Relaxed structures: MgLa2MnO6

In MgLa2MnO6, every Mg atom was replaced by Ca, Zn or Cd. Each began in the structure of MgLa2MnO6, and the atoms and the lattice relaxed within its symmetry.

MgLa2MnO6 (R-3), spin-polarized, relaxed in PBEsol (VASP):
{"group": "R-3", "cell": {"a": 5.49, "c": 13.157}, "sites": [["La", "6c", 0, 0, 0.2507], ["Mg", "3a", 0, 0, 0], ["Mn", "3b", 0, 0, 0.5], ["O", "18f", 0.0142, 0.4461, 0.2481]]}

MgLa2MnO6 (R-3), spin-polarized, relaxed in rVV10 (our DFT code):
{"group": "R-3", "cell": {"a": 5.575, "c": 13.38}, "sites": [["La", "6c", 0, 0, 0.2505], ["Mg", "3a", 0, 0, 0], ["Mn", "3b", 0, 0, 0.5], ["O", "18f", 0.0134, 0.4462, 0.248]]}

MgLa2MnO6 (R-3), spin-polarized, relaxed in r2SCAN+rVV10 (our DFT code):
{"group": "R-3", "cell": {"a": 5.493, "c": 13.23}, "sites": [["La", "6c", 0, 0, 0.2504], ["Mg", "3a", 0, 0, 0], ["Mn", "3b", 0, 0, 0.5], ["O", "18f", 0.0135, 0.4505, 0.2478]]}

CaLa2MnO6 (R-3), spin-polarized, relaxed in PBEsol (VASP):
{"group": "R-3", "cell": {"a": 5.763, "c": 13.348}, "sites": [["Ca", "3a", 0, 0, 0], ["La", "6c", 0, 0, 0.2593], ["Mn", "3b", 0, 0, 0.5], ["O", "18f", 0.0401, 0.4298, 0.2485]]}

CaLa2MnO6 (R-3), spin-polarized, relaxed in r2SCAN+rVV10 (our DFT code):
{"group": "R-3", "cell": {"a": 5.759, "c": 13.44}, "sites": [["Ca", "3a", 0, 0, 0], ["La", "6c", 0, 0, 0.2568], ["Mn", "3b", 0, 0, 0.5], ["O", "18f", 0.0378, 0.432, 0.2475]]}

ZnLa2MnO6 (R-3), spin-polarized, relaxed in PBEsol (VASP):
{"group": "R-3", "cell": {"a": 5.532, "c": 13.134}, "sites": [["La", "6c", 0, 0, 0.2508], ["Mn", "3b", 0, 0, 0.5], ["O", "18f", 0.0173, 0.4409, 0.2481], ["Zn", "3a", 0, 0, 0]]}

ZnLa2MnO6 (R-3), spin-polarized, relaxed in r2SCAN+rVV10 (our DFT code):
{"group": "R-3", "cell": {"a": 5.529, "c": 13.219}, "sites": [["La", "6c", 0, 0, 0.2506], ["Mn", "3b", 0, 0, 0.5], ["O", "18f", 0.0161, 0.4457, 0.2479], ["Zn", "3a", 0, 0, 0]]}

CdLa2MnO6 (R-3), spin-polarized, relaxed in rVV10 (our DFT code):
{"group": "R-3", "cell": {"a": 5.851, "c": 13.507}, "sites": [["Cd", "3a", 0, 0, 0], ["La", "6c", 0, 0, 0.2568], ["Mn", "3b", 0, 0, 0.5], ["O", "18f", 0.0399, 0.4274, 0.2483]]}

CdLa2MnO6 (R-3), spin-polarized, relaxed in r2SCAN+rVV10 (our DFT code):
{"group": "R-3", "cell": {"a": 5.753, "c": 13.353}, "sites": [["Cd", "3a", 0, 0, 0], ["La", "6c", 0, 0, 0.2556], ["Mn", "3b", 0, 0, 0.5], ["O", "18f", 0.0379, 0.4306, 0.2479]]}

CdLa2MnO6 (R-3), held on the lattice of MgLa2MnO6, spin-polarized, relaxed in PBEsol (VASP):
{"group": "R-3", "cell": {"a": 5.49, "c": 13.157}, "sites": [["Cd", "3a", 0, 0, 0], ["La", "6c", 0, 0, 0.2518], ["Mn", "3b", 0, 0, 0.5], ["O", "18f", 0.0316, 0.432, 0.2464]]}

CdLa2MnO6 (R-3), held on the lattice of MgLa2MnO6, spin-polarized, relaxed in r2SCAN+rVV10 (our DFT code):
{"group": "R-3", "cell": {"a": 5.494, "c": 13.23}, "sites": [["Cd", "3a", 0, 0, 0], ["La", "6c", 0, 0, 0.2511], ["Mn", "3b", 0, 0, 0.5], ["O", "18f", 0.0297, 0.4352, 0.246]]}
